Crystal record: Fe5GaAl4 (P4/mmm)

The starting structure is a calculated one from the Alexandria database (agm006042376).

Structure relaxed by PBEsol in the program VASP. Relaxed separately: the machine-learned potential SevenNet-l3i5.

Computing times, on virtual CPUs of a shared Intel Xeon server
Method | k-points | One run
PBEsol (VASP) | 12×12×2 | not given
OFR2 (VASP) | 12×12×2 | not given
SevenNet-l3i5 | n/a | 1.3 s on 1 CPU
PBEsol+DMFT (w2dynamics) | 12×12×2 | 18 min on 8 CPUs
One run is the wall time to compute the 10-atom cell from scratch, at fixed geometry with those k-points, plus any analysis of its bands, orbitals and charges, which differs between methods. DMFT's k-points and times are for primitive cells, which can have fewer atoms, and one run covers its bands and all the iterations of its loop.

The orbital moments come from the runs for the magnetic anisotropy, which add spin-orbit coupling to each method's collinear density on a finer k-mesh than the one listed (in the first method, 23×23×5), with the spins along the crystal's main axis of symmetry. The element is Fe. Such a moment is a mean over its atoms, is positive along an atom's spin, and counts only what lies near the atom, in a way that differs between programs. In tests, PBEsol's were about right for Ni, but 25 to 40% below the measured ones for Fe and Co. The spins were started parallel, and another order may lie lower.

data_Fe5GaAl4
_symmetry_space_group_name_H-M 'P4/mmm'
_symmetry_Int_Tables_number 123
_cell_length_a 2.849
_cell_length_b 2.849
_cell_length_c 14.221
_cell_angle_alpha 90
_cell_angle_beta 90
_cell_angle_gamma 90
loop_
_atom_site_label
_atom_site_fract_x
_atom_site_fract_y
_atom_site_fract_z
Al1 0.5 0.5 0.0999
Al2 0.5 0.5 0.2988
Fe1 0 0 0
Fe2 0 0 0.1997
Fe3 0 0 0.4009
Ga1 0.5 0.5 0.5

At 0 K, SevenNet-l3i5 finds no imaginary vibration in a supercell of 40 atoms.

Property | Method and value
Formation energy (eV/atom) | PBEsol gives −0.323, SevenNet-l3i5 gives −0.327
Spin moment per atom (μB) | PBEsol gives 0.35
Volume per atom (Å³) | PBEsol gives 11.55, SevenNet-l3i5 gives 11.91
Orbital moment of the most magnetic element (μB) | PBEsol gives 0.042

It has no band gap in PBEsol, and the states at the Fermi level are mainly Fe d. LDA in the program GPAW has no result, as it didn't converge within the allowed steps. r2SCAN in the program VASP has no result, as its relaxation didn't settle in 14 steps. Dynamical mean-field theory (PBEsol+DMFT in w2dynamics; U = 6.6 eV and J = 0.82 eV on Fe d) describes the paramagnet at 600 K. Such results depend on U and J. The paramagnet is a Fermi liquid. It has a mass enhancement of 1.7 and no large unscreened d moment.